Crystal record: AgCu4Al5 (C2/m)

The starting structure is that of AlCu (C2/m), with 1/5 of the Cu replaced by Ag in one ordered arrangement.

VASP relaxed the cell in PBE, with PBE PAW potentials (Al, Cu, Ag), a 500 eV cutoff, Gaussian smearing of 0.1 eV. A copy was also relaxed with the machine-learned potential PET-OMat-S.

Computing times, on virtual CPUs of a shared server
Method | k-points | One run
PBE (VASP) | 7×7×7 | not given
r2SCAN (GPAW) | 7×7×7 | 5 min on 8 CPUs
PET-OMat-S | n/a | under 1 s on 1 CPU
One run is the wall time to compute the 10-atom cell from scratch, at fixed geometry with those k-points, plus any analysis of its bands, orbitals and charges, which differs between methods.

The density of states is a broadened average over interpolated bands, and can be 20% or more from the value at the Fermi level itself.

The crystal is monoclinic, C2/m (No. 12), with a = 12.350 Å, b = 4.115 Å, c = 7.103 Å, β = 124.3°. Its sites are Al 2d (0, 1/2, 1/2), 4i (0.1606, 0, 0.469), 4i (0.6399, 0, 0.004); Cu 4i (0.2631, 0, 0.252), 4i (0.1027, 0, 0.754); Ag 2a (0, 0, 0).

Method | Formation energy (eV/atom) | Volume per atom (Å³) | Bulk modulus (GPa) | Density of states at E_F (states/eV per atom)
PBE | −0.173 | 14.91 | n/a | 0.22
PET-OMat-S | −0.170 | 14.79 | 101 | n/a

It has no band gap in PBE. The force field EAM has no result, as it relaxes the parent to another structure.

At 0 K, PET-OMat-S finds no imaginary vibration in a supercell of 80 atoms.